Relaxed structures: Sc4GeO8

Films of Sc4GeO8 were cut with (100) or (110) faces. Each has the bulk's composition, and bare surfaces. Indices refer to the conventional cell of the ordered crystal (C2/m). The in-plane lattice was held at the bulk's, and all atoms relaxed.

The (110) surface of Sc4GeO8 (C2/m), 8.9 Å film, relaxed in HSE06:
39
Lattice="6.274 -0.0051 0 -0.96 8.3591 0 0 0 21.6751" pbc="T T F"
O 5.239 4.399 6.345
Sc 0.244 2.79 6.545
O 0.013 0.774 6.621
Sc -0.227 6.025 7.253
O 1.601 6.467 7.407
O 1.771 3.207 7.751
O 5.224 2.484 8.008
Sc 3.856 3.926 8.031
Ge 5.497 0.578 8.194
O 4.634 7.106 8.291
O -0.439 4.86 8.901
O 3.896 0.585 9.084
Sc 2.44 6.898 9.089
Sc 0.443 3.105 9.493
O 3.304 5.054 9.627
O 0.084 0.971 9.753
Sc 5.299 6.266 10.267
O 0.929 6.877 10.46
O 4.778 2.822 10.659
Ge 4.748 0.966 10.838
O 3.758 7.47 11.016
O 1.333 3.42 11.215
Sc 3.237 4.026 11.408
O 3.138 0.967 11.922
O 5.232 5.238 12.048
Sc 1.819 7.192 12.182
O 5.6 1.348 12.591
Sc -0.178 3.399 12.586
O 2.701 5.437 12.774
O 3.902 3.185 13.384
Ge 3.999 1.354 13.481
Sc 4.68 6.366 13.644
O 3.312 7.808 13.668
O 0.491 7.09 13.924
O 0.661 3.83 14.268
Sc 2.489 4.272 14.422
O 3.209 1.164 15.054
Sc 2.018 7.507 15.13
O 3.297 5.893 15.33

The (110) surface of Sc4GeO8 (C2/m), 8.9 Å film, relaxed in PBEsol:
39
Lattice="6.2565 -0.0001 0 -0.9508 8.3377 0 0 0 21.6751" pbc="T T F"
O 5.229 4.382 6.363
O 0.051 0.758 6.62
Sc 0.269 2.779 6.553
Sc -0.213 5.998 7.262
O 1.624 6.414 7.411
O 1.774 3.194 7.775
O 5.228 2.476 8.012
Sc 3.876 3.927 8.045
Ge 5.497 0.57 8.195
O 4.619 7.066 8.294
O -0.437 4.835 8.904
O 3.873 0.585 9.081
Sc 2.442 6.874 9.095
Sc 0.467 3.09 9.495
O 3.306 5.05 9.64
O 0.113 0.952 9.767
Sc 5.282 6.253 10.27
O 0.926 6.859 10.45
O 4.778 2.836 10.646
Ge 4.735 0.968 10.838
O 3.742 7.437 11.029
O 1.338 3.414 11.225
Sc 3.238 4.021 11.405
O 3.102 0.983 11.908
O 5.214 5.224 12.035
Sc 1.797 7.184 12.18
O 5.598 1.35 12.594
Sc -0.178 3.399 12.58
O 2.701 5.438 12.771
O 3.901 3.207 13.381
Ge 3.974 1.366 13.48
Sc 4.644 6.346 13.63
O 3.292 7.797 13.663
O 0.489 7.079 13.9
O 0.64 3.859 14.264
Sc 2.477 4.275 14.414
O 3.164 1.178 15.055
Sc 1.994 7.494 15.122
O 3.291 5.891 15.312

The (110) surface of Sc4GeO8 (C2/m), 8.9 Å film, relaxed in r2SCAN:
39
Lattice="6.2864 0.0023 0 -0.9521 8.3383 0 0 0 21.6751" pbc="T T F"
O 5.278 4.382 6.338
Sc 0.284 2.765 6.536
O 0.06 0.732 6.63
Sc -0.22 6.016 7.237
O 1.621 6.434 7.398
O 1.798 3.183 7.763
O 5.265 2.464 7.995
Sc 3.894 3.912 8.044
Ge 5.519 0.571 8.195
O 4.632 7.076 8.291
O -0.43 4.838 8.896
O 3.903 0.593 9.083
Sc 2.452 6.881 9.085
Sc 0.471 3.086 9.492
O 3.318 5.045 9.633
O 0.097 0.943 9.763
Sc 5.314 6.261 10.265
O 0.935 6.864 10.451
O 4.798 2.826 10.64
Ge 4.758 0.97 10.838
O 3.767 7.452 11.035
O 1.344 3.411 11.224
Sc 3.251 4.017 11.41
O 3.134 0.994 11.912
O 5.246 5.233 12.042
Sc 1.807 7.189 12.184
O 5.614 1.346 12.592
Sc -0.174 3.395 12.59
O 2.708 5.437 12.78
O 3.932 3.202 13.384
Ge 3.998 1.368 13.48
Sc 4.671 6.365 13.631
O 3.3 7.814 13.68
O 0.48 7.092 13.912
O 0.658 3.841 14.277
Sc 2.499 4.26 14.438
O 3.171 1.205 15.045
Sc 1.995 7.511 15.139
O 3.287 5.896 15.337
